Relaxed structures: AgSn

In AgSn, every Ag atom was replaced by Cu, Pd or Au. Each began in the structure of AgSn, and the atoms and the lattice relaxed within its symmetry.

AgSn (P6/mmm), unstable to distortion according to a learned potential, relaxed in r2SCAN (VASP):
{"group": "P6/mmm", "cell": {"a": 5.801, "c": 4.929}, "sites": [["Ag", "3f", 0, 0.5, 0], ["Sn", "1a", 0, 0, 0], ["Sn", "2d", "1/3", "2/3", 0.5]]}

AgSn (P6/mmm), unstable to distortion according to a learned potential, relaxed in PBEsol (GPAW):
{"group": "P6/mmm", "cell": {"a": 5.752, "c": 4.839}, "sites": [["Ag", "3f", 0, 0.5, 0], ["Sn", "1a", 0, 0, 0], ["Sn", "2d", "1/3", "2/3", 0.5]]}

AgSn (P6/mmm), unstable to distortion according to a learned potential, relaxed in LDA (SIESTA):
{"group": "P6/mmm", "cell": {"a": 5.699, "c": 4.792}, "sites": [["Ag", "3f", 0, 0.5, 0], ["Sn", "1a", 0, 0, 0], ["Sn", "2d", "1/3", "2/3", 0.5]]}

CuSn (P6/mmm), relaxed in r2SCAN (VASP):
{"group": "P6/mmm", "cell": {"a": 5.379, "c": 4.585}, "sites": [["Cu", "3f", 0, 0.5, 0], ["Sn", "1a", 0, 0, 0], ["Sn", "2d", "1/3", "2/3", 0.5]]}

CuSn (P6/mmm), relaxed in LDA (SIESTA):
{"group": "P6/mmm", "cell": {"a": 5.292, "c": 4.5}, "sites": [["Cu", "3f", 0, 0.5, 0], ["Sn", "1a", 0, 0, 0], ["Sn", "2d", "1/3", "2/3", 0.5]]}

PdSn (P6/mmm), relaxed in r2SCAN (VASP):
{"group": "P6/mmm", "cell": {"a": 5.666, "c": 4.445}, "sites": [["Pd", "3f", 0, 0.5, 0], ["Sn", "1a", 0, 0, 0], ["Sn", "2d", "1/3", "2/3", 0.5]]}

PdSn (P6/mmm), relaxed in PBEsol (GPAW):
{"group": "P6/mmm", "cell": {"a": 5.617, "c": 4.413}, "sites": [["Pd", "3f", 0, 0.5, 0], ["Sn", "1a", 0, 0, 0], ["Sn", "2d", "1/3", "2/3", 0.5]]}

PdSn (P6/mmm), relaxed in LDA (SIESTA):
{"group": "P6/mmm", "cell": {"a": 5.572, "c": 4.437}, "sites": [["Pd", "3f", 0, 0.5, 0], ["Sn", "1a", 0, 0, 0], ["Sn", "2d", "1/3", "2/3", 0.5]]}

AuSn (P6/mmm), unstable to distortion according to a learned potential, relaxed in r2SCAN (VASP):
{"group": "P6/mmm", "cell": {"a": 6.145, "c": 4.457}, "sites": [["Au", "3f", 0, 0.5, 0], ["Sn", "1a", 0, 0, 0], ["Sn", "2d", "1/3", "2/3", 0.5]]}

AuSn (P6/mmm), unstable to distortion according to a learned potential, relaxed in PBEsol (GPAW):
{"group": "P6/mmm", "cell": {"a": 6.03, "c": 4.51}, "sites": [["Au", "3f", 0, 0.5, 0], ["Sn", "1a", 0, 0, 0], ["Sn", "2d", "1/3", "2/3", 0.5]]}

AuSn (P6/mmm), unstable to distortion according to a learned potential, relaxed in LDA (SIESTA) (doubtful: it relaxed to a cell whose proportions differ from the given one's by over 8%):
{"group": "P6/mmm", "cell": {"a": 5.881, "c": 4.611}, "sites": [["Au", "3f", 0, 0.5, 0], ["Sn", "1a", 0, 0, 0], ["Sn", "2d", "1/3", "2/3", 0.5]]}

PdSn (P6/mmm), held on the lattice of AgSn, relaxed in r2SCAN (VASP):
{"group": "P6/mmm", "cell": {"a": 5.801, "c": 4.929}, "sites": [["Pd", "3f", 0, 0.5, 0], ["Sn", "1a", 0, 0, 0], ["Sn", "2d", "1/3", "2/3", 0.5]]}

PdSn (P6/mmm), held on the lattice of AgSn, relaxed in PBEsol (GPAW):
{"group": "P6/mmm", "cell": {"a": 5.752, "c": 4.839}, "sites": [["Pd", "3f", 0, 0.5, 0], ["Sn", "1a", 0, 0, 0], ["Sn", "2d", "1/3", "2/3", 0.5]]}

PdSn (P6/mmm), held on the lattice of AgSn, relaxed in LDA (SIESTA):
{"group": "P6/mmm", "cell": {"a": 5.699, "c": 4.791}, "sites": [["Pd", "3f", 0, 0.5, 0], ["Sn", "1a", 0, 0, 0], ["Sn", "2d", "1/3", "2/3", 0.5]]}
